Relaxed structures: KInP

In KInP, one K atom in 12 was replaced by Na, Sr or Ba. All runs used one cell of 36 atoms, in which the atoms and the lattice relaxed.

Na substituting for K in KInP (C2/m), 1 in 12, relaxed in r2SCAN:
36
Lattice="4.0181 6.3301 7.5254 4.0181 -6.3301 7.5254 10.9214 0 0.0118" pbc="T T T"
In 4.052 0 0.405
P 8.71 0 1.717
K 6.295 -2.1 2.522
K 6.295 2.1 2.522
Na 11.861 0 2.565
K 3.18 -2.112 5.007
K 8.655 0 5.006
K 3.18 2.112 5.007
P 11.766 0 5.811
P 11.789 -4.232 5.877
P 6.333 -2.117 5.859
P 6.333 2.117 5.859
P 11.789 4.232 5.877
In 5.421 -4.236 7.14
In 10.877 -2.116 7.138
In 5.422 0 7.131
In 10.877 2.116 7.138
In 5.421 4.236 7.14
In 13.55 -4.22 7.917
In 8.046 -2.125 7.925
In 13.523 0 7.882
In 8.046 2.125 7.925
In 13.55 4.22 7.917
P 7.116 -4.259 9.224
P 12.618 -2.102 9.177
P 7.141 0 9.199
P 12.618 2.102 9.177
P 7.116 4.259 9.224
K 10.298 0 10.041
K 15.75 -2.129 10.064
K 15.75 2.129 10.064
K 12.672 -2.114 12.524
K 7.21 0 12.529
K 12.672 2.114 12.524
P 10.375 0 13.378
In 14.931 0 14.715

Na substituting for K in KInP (C2/m), 1 in 12, relaxed in PBEsol:
36
Lattice="3.9787 6.2757 7.4549 3.9787 -6.2757 7.4549 10.8264 0 0.0052" pbc="T T T"
In 4.019 0 0.395
P 8.628 0 1.712
K 6.239 -2.082 2.486
Na 11.735 0 2.532
K 6.239 2.082 2.486
K 3.149 -2.091 4.968
K 8.575 0 4.967
K 3.149 2.091 4.968
P 11.66 0 5.738
P 11.686 -4.194 5.797
P 6.275 -2.099 5.784
P 6.275 2.099 5.784
P 11.686 4.194 5.797
In 5.372 -4.2 7.073
In 10.779 -2.098 7.068
In 5.372 0 7.064
In 10.779 2.098 7.068
In 5.372 4.2 7.073
In 13.427 -4.183 7.836
In 7.971 -2.107 7.848
In 13.401 0 7.804
In 7.971 2.107 7.848
In 13.427 4.183 7.836
P 12.502 -2.085 9.106
P 7.074 0 9.128
P 12.502 2.085 9.106
P 7.052 -4.222 9.152
P 7.052 4.222 9.152
K 10.203 0 9.934
K 15.609 -2.112 9.952
K 15.609 2.112 9.952
K 12.555 -2.096 12.414
K 7.14 0 12.421
K 12.555 2.096 12.414
P 10.278 0 13.233
In 14.795 0 14.571

Sr substituting for K in KInP (C2/m), 1 in 12, relaxed in r2SCAN:
36
Lattice="4.0104 6.4776 7.4557 4.0104 -6.4776 7.4557 10.901 0 0.0112" pbc="T T T"
In 4.063 0 0.436
P 8.722 0 1.746
Sr 11.774 0 2.388
K 3.194 -2.198 5.006
K 8.576 0 5.029
K 3.194 2.198 5.006
P 11.722 0 5.67
P 11.773 -4.352 5.843
P 6.314 -2.172 5.818
P 6.314 2.172 5.818
P 11.773 4.352 5.843
In 5.421 -4.311 7.048
In 10.858 -2.167 7.028
In 5.411 0 7.047
In 10.858 2.167 7.028
In 5.421 4.311 7.048
In 13.486 0 7.778
In 13.511 -4.3 7.875
In 8.032 -2.166 7.87
In 8.032 2.166 7.87
In 13.511 4.3 7.875
P 12.597 -2.125 9.062
P 7.137 0 9.105
P 12.597 2.125 9.062
P 7.099 -4.367 9.167
P 7.099 4.367 9.167
K 10.302 -4.308 9.946
K 10.282 0 9.945
K 10.302 4.308 9.946
K 15.725 -2.124 9.957
K 15.725 2.124 9.957
K 12.648 -2.163 12.411
K 7.211 0 12.43
K 12.648 2.163 12.411
P 10.358 0 13.294
In 14.92 0 14.582

Sr substituting for K in KInP (C2/m), 1 in 12, relaxed in PBEsol:
36
Lattice="3.9733 6.417 7.3912 3.9733 -6.417 7.3912 10.8023 0 0.01" pbc="T T T"
In 4.028 0 0.432
P 8.642 0 1.748
Sr 11.669 0 2.338
K 3.162 -2.173 4.967
K 8.501 0 4.989
K 3.162 2.173 4.967
P 11.613 0 5.602
P 6.254 -2.151 5.749
P 6.254 2.151 5.749
P 11.667 -4.309 5.776
P 11.667 4.309 5.776
In 5.371 -4.27 6.991
In 10.759 -2.143 6.967
In 5.361 0 6.987
In 10.759 2.143 6.967
In 5.371 4.27 6.991
In 13.361 0 7.707
In 13.387 -4.26 7.808
In 7.958 -2.146 7.8
In 7.958 2.146 7.8
In 13.387 4.26 7.808
P 12.482 -2.104 9.003
P 7.071 0 9.044
P 12.482 2.104 9.003
P 7.038 -4.324 9.103
P 7.038 4.324 9.103
K 10.208 -4.266 9.852
K 15.581 -2.106 9.864
K 10.187 0 9.852
K 15.581 2.106 9.864
K 10.208 4.266 9.852
K 12.534 -2.143 12.314
K 7.144 0 12.333
K 12.534 2.143 12.314
P 10.263 0 13.166
In 14.786 0 14.46

Ba substituting for K in KInP (C2/m), 1 in 12, relaxed in r2SCAN:
36
Lattice="4.0242 6.4911 7.4869 4.0242 -6.4911 7.4869 10.9352 0 0.0131" pbc="T T T"
In 4.081 0 0.414
P 8.673 0 1.702
Ba 11.787 0 2.408
K 3.213 -2.197 5.026
K 8.604 0 5.044
K 3.213 2.197 5.026
P 6.335 -2.164 5.845
P 11.775 0 5.762
P 6.335 2.164 5.845
P 11.81 -4.34 5.863
P 11.81 4.34 5.863
In 5.443 -4.301 7.078
In 10.898 -2.165 7.08
In 5.428 0 7.089
In 10.898 2.165 7.08
In 5.443 4.301 7.078
In 13.532 0 7.846
In 13.537 -4.3 7.903
In 8.072 -2.155 7.888
In 8.072 2.155 7.888
In 13.537 4.3 7.903
P 12.639 -2.134 9.12
P 7.171 0 9.139
P 12.639 2.134 9.12
P 7.164 -4.338 9.171
P 7.164 4.338 9.171
K 10.335 -4.317 9.985
K 15.783 -2.117 9.997
K 10.318 0 10.001
K 15.783 2.117 9.997
K 10.335 4.317 9.985
K 12.687 -2.165 12.477
K 7.227 0 12.49
K 12.687 2.165 12.477
P 10.369 0 13.367
In 14.955 0 14.608

Ba substituting for K in KInP (C2/m), 1 in 12, relaxed in PBEsol:
36
Lattice="3.9854 6.4301 7.4179 3.9854 -6.4301 7.4179 10.8334 0 0.011" pbc="T T T"
In 4.041 0 0.415
P 8.597 0 1.706
Ba 11.684 0 2.355
K 8.582 -4.286 4.954
K 3.179 -2.173 4.985
K 8.526 0 5
K 3.179 2.173 4.985
K 8.582 4.286 4.954
P 11.665 0 5.68
P 11.7 -4.3 5.794
P 6.274 -2.145 5.772
P 6.274 2.145 5.772
P 11.7 4.3 5.794
In 5.389 -4.26 7.016
In 10.798 -2.14 7.01
In 5.377 0 7.024
In 10.798 2.14 7.01
In 5.389 4.26 7.016
In 13.41 -4.262 7.832
In 7.995 -2.135 7.814
In 13.405 0 7.767
In 7.995 2.135 7.814
In 13.41 4.262 7.832
P 7.093 -4.298 9.105
P 12.52 -2.113 9.052
P 7.102 0 9.073
P 12.52 2.113 9.052
P 7.093 4.298 9.105
K 10.237 -4.274 9.883
K 15.633 -2.099 9.897
K 10.219 0 9.901
K 15.633 2.099 9.897
K 10.237 4.274 9.883
K 7.156 0 12.384
P 10.269 0 13.23
In 14.813 0 14.479
